Relaxed structures: Ba3CaSn2O9

In Ba3CaSn2O9, every Sn atom was replaced by Si, Ge or Pb. Each began in the structure of Ba3CaSn2O9, and the atoms and the lattice relaxed within its symmetry.

Ba3CaSi2O9 (P-3m1), unstable to distortion according to a learned potential, relaxed in PBEsol (VASP):
{"group": "P-3m1", "cell": {"a": 5.595, "c": 6.946}, "sites": [["Ba", "1a", 0, 0, 0], ["Ba", "2d", "1/3", "2/3", 0.3289], ["Ca", "1b", 0, 0, 0.5], ["O", "3e", 0, 0.5, 0], ["O", "6i", 0.1843, 0.3685, 0.7], ["Si", "2d", "1/3", "2/3", 0.8372]]}

Ba3CaGe2O9 (P-3m1), unstable to distortion according to a learned potential, relaxed in PBEsol (VASP):
{"group": "P-3m1", "cell": {"a": 5.73, "c": 7.096}, "sites": [["Ba", "1a", 0, 0, 0], ["Ba", "2d", "1/3", "2/3", 0.3297], ["Ca", "1b", 0, 0, 0.5], ["Ge", "2d", "1/3", "2/3", 0.837], ["O", "3e", 0, 0.5, 0], ["O", "6i", 0.1794, 0.3588, 0.692]]}

Ba3CaPb2O9 (P-3m1), unstable to distortion according to a learned potential, relaxed in PBEsol (VASP):
{"group": "P-3m1", "cell": {"a": 6.077, "c": 7.498}, "sites": [["Ba", "1a", 0, 0, 0], ["Ba", "2d", "1/3", "2/3", 0.3399], ["Ca", "1b", 0, 0, 0.5], ["O", "3e", 0, 0.5, 0], ["O", "6i", 0.1698, 0.3396, 0.6731], ["Pb", "2d", "1/3", "2/3", 0.834]]}

Ba3CaGe2O9 (P-3m1), held on the lattice of Ba3CaSn2O9, relaxed in r2SCAN (VASP):
{"group": "P-3m1", "cell": {"a": 5.97, "c": 7.421}, "sites": [["Ba", "1a", 0, 0, 0], ["Ba", "2d", "1/3", "2/3", 0.3108], ["Ca", "1b", 0, 0, 0.5], ["Ge", "2d", "1/3", "2/3", 0.827], ["O", "3e", 0, 0.5, 0], ["O", "6i", 0.1808, 0.3616, 0.6972]]}

Ba3CaGe2O9 (P-3m1), held on the lattice of Ba3CaSn2O9, relaxed in PBEsol (VASP):
{"group": "P-3m1", "cell": {"a": 5.943, "c": 7.382}, "sites": [["Ba", "1a", 0, 0, 0], ["Ba", "2d", "1/3", "2/3", 0.308], ["Ca", "1b", 0, 0, 0.5], ["Ge", "2d", "1/3", "2/3", 0.8263], ["O", "3e", 0, 0.5, 0], ["O", "6i", 0.1796, 0.3591, 0.6965]]}
